Sc11VAs4P4 (P4/m)

The starting structure is that of Sc3As2 (P4/m), with the Sc on one of its sites replaced by V, and the As on one of its sites replaced by P.

Method
VASP relaxed the atoms and the lattice in PBE, with PBE PAW potentials (P, Sc_sv, V_pv, As), a 520 eV cutoff, Gaussian smearing of 0.1 eV and 3×3×7 k-points along the computed cell's own vectors. The spins are collinear and spin–orbit coupling is left out, so no moment has an orbital part. An atom's moment is the part within a sphere round it, so the atoms' moments needn't add up to the cell's. In a test, such moments on V to Ni lay typically 0.2 to 0.4 μB from measured ordered moments.

Computing times, on virtual CPUs of a shared server
Method | k-points | Work | Runs | Total CPU time
PBE (VASP) | 3×3×7 | 1 cell of 20 atoms, relaxed | 2 | 54 min
A total includes any relaxation, mostly from another method's geometry, and further runs for band edges, spin states, other properties or references, whose cells and meshes can differ.

The PBE formation energy is against the pure elements, each relaxed by the same method, and has no fitted corrections. In a test on known compounds, such values lay typically 0.05 eV per atom from measured enthalpies, and over 0.18 in one case of ten. It doesn't show whether the crystal is stable against other compounds.

Structure
The crystal is tetragonal, P4/m (No. 83), with a = 10.112 Å, c = 3.812 Å. These and the sites are of the conventional cell, and the computed one has 20 atoms.

Element | Site | Position | Spin moment in PBE (μB)
P | 4k | 0.4164, 0.2552, 1/2 | 0.00
Sc | 4k | 0.1868, 0.1369, 1/2 | −0.01
Sc | 4j | 0.2823, 0.3980, 0 | 0.00
Sc | 2f | 0, 1/2, 1/2 | 0.02
Sc | 1d | 1/2, 1/2, 1/2 | −0.03
V | 1a | 0, 0, 0 | 1.65
As | 4j | 0.0444, 0.2783, 0 | 0.00

Results
Net spin moment of the 20-atom cell: PBE gives 1.84 μB
Formation energy: PBE gives −1.157 eV/atom
Volume: PBE gives 19.49 Å³ per atom

In PBE the state given has parallel spins, and no gap or one of under 0.1 eV. Its spins started with sizes of 2.5 μB on V. The crystal was relaxed from a start with parallel spins. No other order was tried, so the true one is left open. The relaxation kept the symmetry of the atoms and their starting spins. Any distortions of under 0.02 Å were then averaged out.